Relaxed structures: MgO

The outermost plane of Mg on both faces of a (110) film of MgO was replaced by Co, Cu or Zn. The film has 16 atoms in its cell. They relaxed, at the in-plane lattice that an earlier step gave it.

A (110) film of MgO, about 12 Å thick, relaxed in PBEsol:
16
Lattice="4.2097 0 0 0 2.9767 0 0 0 23.4184" pbc="T T F"
O 0 1.488 6.536
Mg 2.105 1.488 6.621
Mg 0 0 7.909
O 2.105 0 7.966
O 0 1.488 9.48
Mg 2.105 1.488 9.501
Mg 0 0 10.949
O 2.105 0 10.962
O 0 1.488 12.456
Mg 2.105 1.488 12.47
Mg 0 0 13.918
O 2.105 0 13.939
O 0 1.488 15.452
Mg 2.105 1.488 15.509
Mg 0 0 16.798
O 2.105 0 16.882

A (110) film of MgO, about 12 Å thick, with Co for the outermost Mg, spin-polarized, relaxed in PBEsol:
16
Lattice="4.2097 0 0 0 2.9767 0 0 0 23.3383" pbc="T T F"
O 0 1.488 6.514
Co 2.105 1.488 6.579
Mg 0 0 7.867
O 2.105 0 7.959
O 0 1.488 9.436
Mg 2.105 1.488 9.46
Mg 0 0 10.908
O 2.105 0 10.925
O 0 1.488 12.414
Mg 2.105 1.488 12.43
Mg 0 0 13.879
O 2.105 0 13.902
O 0 1.488 15.38
Mg 2.105 1.488 15.472
Co 0 0 16.759
O 2.105 0 16.825

A (110) film of MgO, about 12 Å thick, with Cu for the outermost Mg, spin-polarized, relaxed in PBEsol:
16
Lattice="4.2097 0 0 0 2.9767 0 0 0 23.3383" pbc="T T F"
O 0 1.488 6.536
Cu 2.105 1.488 6.562
Mg 0 0 7.867
O 2.105 0 7.944
O 0 1.488 9.445
Mg 2.105 1.488 9.457
Mg 0 0 10.91
O 2.105 0 10.92
O 0 1.488 12.418
Mg 2.105 1.488 12.428
Mg 0 0 13.882
O 2.105 0 13.893
O 0 1.488 15.394
Mg 2.105 1.488 15.471
Cu 0 0 16.776
O 2.105 0 16.802

A (110) film of MgO, about 12 Å thick, with Zn for the outermost Mg, relaxed in PBEsol:
16
Lattice="4.2097 0 0 0 2.9767 0 0 0 23.3383" pbc="T T F"
O 0 1.488 6.51
Zn 2.105 1.488 6.536
Mg 0 0 7.865
O 2.105 0 7.95
O 0 1.488 9.439
Mg 2.105 1.488 9.461
Mg 0 0 10.908
O 2.105 0 10.923
O 0 1.488 12.415
Mg 2.105 1.488 12.431
Mg 0 0 13.877
O 2.105 0 13.899
O 0 1.488 15.388
Mg 2.105 1.488 15.474
Zn 0 0 16.802
O 2.105 0 16.828
